Relaxed structures: Bi2O2Se

Hydrostatic pressure was applied to Bi2O2Se. The atoms and the lattice relaxed at each pressure.

Bi2O2Se (I4/mmm), at 1.5 GPa, relaxed in PBE (VASP):
{"group": "I4/mmm", "cell": {"a": 3.907, "c": 12.291}, "sites": [["Bi", "4e", 0, 0, 0.3539], ["O", "4d", 0, 0.5, 0.25], ["Se", "2a", 0, 0, 0]]}

Bi2O2Se (I4/mmm), at 3 GPa, relaxed in PBE (VASP):
{"group": "I4/mmm", "cell": {"a": 3.889, "c": 12.189}, "sites": [["Bi", "4e", 0, 0, 0.3547], ["O", "4d", 0, 0.5, 0.25], ["Se", "2a", 0, 0, 0]]}

Bi2O2Se (I4/mmm), at 4.5 GPa, relaxed in PBE (VASP):
{"group": "I4/mmm", "cell": {"a": 3.873, "c": 12.096}, "sites": [["Bi", "4e", 0, 0, 0.3555], ["O", "4d", 0, 0.5, 0.25], ["Se", "2a", 0, 0, 0]]}
